Tetragonal WNbCuAl5 from first principles

This crystal was built from WMoCuAl5 (P4/mmm; itself made from W2CuAl5 by substitution) by replacing Mo by Nb.

PBE: plane-wave DFT (GPAW), gave the structure
SevenNet-l3i5: machine-learned potential, relaxed for itself

Computing times, on virtual CPUs of a shared server
Method | k-points | One run
PBE (GPAW) | 9×9×4 | 2.4 min on 2 CPUs
SevenNet-l3i5 | n/a | under 1 s on 1 CPU
One run is the wall time to compute the 8-atom cell from scratch, at fixed geometry with those k-points, plus any analysis of its bands, orbitals and charges, which differs between methods.

The density of states is a broadened average over interpolated bands, and can be 20% or more from the value at the Fermi level itself.

The crystal is tetragonal (P4/mmm). Its primitive cell in extended XYZ format, in Å:
8
Lattice="3.8025 0 0 0 3.8025 0 0 0 8.4768" pbc="T T T"
Al 0 1.901 2.163
Al 1.901 0 6.314
Al 1.901 0 2.163
Al 0 1.901 6.314
Al 1.901 1.901 0
Cu 0 0 4.238
Nb 1.901 1.901 4.238
W 0 0 0

At 0 K, SevenNet-l3i5 finds almost no stiffness against one strain.

Method | Formation energy (eV/atom) | Volume per atom (Å³) | Density of states at E_F (states/eV per atom)
PBE | −0.185 | 15.32 | 0.40
SevenNet-l3i5 | −0.208 | 15.11 | n/a

It has no band gap in PBE, and the states at the Fermi level are mainly Nb d and W d.